Relaxed structures: Sb4S3Te3

In a sheet of Sb4S3Te3, one Te atom in 6 (site 1 of 3) was replaced by Br, I or Bi. All runs used one cell of 20 atoms, in which the atoms and the in-plane lattice relaxed.

Br substituting for Te (site 1 of 3) in a sheet of Sb4S3Te3, 1 in 6, spin-polarized, relaxed in PBEsol:
20
Lattice="-7.2144 -3.9816 0 7.2144 -3.9816 0 0 0 20.1738" pbc="T T F"
Te 1.06 -5.972 6.436
Te 0.991 -1.991 6.703
Te -2.365 -3.967 6.843
Te 4.85 -3.996 6.843
Sb 2.324 -4.04 8.231
Sb -4.89 -3.924 8.231
Sb -1.128 -5.972 8.653
Sb -1.129 -1.991 8.697
Te 3.607 -1.991 10.294
Br -3.541 -1.991 10.429
S -0.157 -3.97 10.474
S 7.057 -3.993 10.474
Sb 1.212 -5.972 12.265
Sb -2.176 -4.009 12.275
Sb 5.038 -3.955 12.275
Sb 1.173 -1.991 12.262
S -4.915 -3.972 13.51
S 2.299 -3.991 13.51
S -1.043 -5.972 13.585
S -1.052 -1.991 13.64

I substituting for Te (site 1 of 3) in a sheet of Sb4S3Te3, 1 in 6, spin-polarized, relaxed in PBEsol:
20
Lattice="-7.2087 -4.0092 0 7.2087 -4.0092 0 0 0 20.1738" pbc="T T F"
Te 1.126 -6.014 6.388
Te 0.998 -2.005 6.436
Te -2.267 -4.031 6.851
Te 4.942 -3.987 6.851
Sb -4.881 -4.025 8.053
Sb 2.328 -3.994 8.053
Sb -1.014 -2.005 8.566
Sb -1.081 -6.014 8.81
Te -3.586 -6.014 10.319
I -3.597 -2.005 10.323
S -0.206 -4.031 10.57
S 7.002 -3.988 10.57
Sb -2.188 -4.063 12.319
Sb 5.02 -3.955 12.319
Sb 1.147 -2.005 12.329
Sb 1.127 -6.014 12.373
S -4.964 -4.023 13.565
S 2.244 -3.996 13.565
S -1.102 -6.014 13.705
S -1.046 -2.005 13.664

Bi substituting for Te (site 1 of 3) in a sheet of Sb4S3Te3, 1 in 6, relaxed in PBEsol:
20
Lattice="-6.8447 -3.9518 0 6.8447 -3.9518 0 0 0 20.1738" pbc="T T F"
Te 1.275 -1.976 5.894
Te 1.131 -5.928 6.068
Te 4.853 -4.013 6.846
Te -1.991 -3.891 6.846
Sb -4.671 -3.996 7.794
Sb 2.174 -3.908 7.794
Sb -0.993 -5.928 8.709
Sb -0.96 -1.976 8.972
Bi 3.179 -5.928 10.163
Te 3.347 -1.976 10.182
S -0.112 -3.955 10.733
S 6.733 -3.948 10.733
Sb 4.621 -4.012 12.324
Sb -2.224 -3.891 12.324
Sb 1.087 -1.976 12.483
Sb 1.056 -5.928 12.575
S -1.229 -5.928 13.768
S -4.661 -3.952 13.807
S 2.184 -3.952 13.807
S -1.108 -1.976 13.808
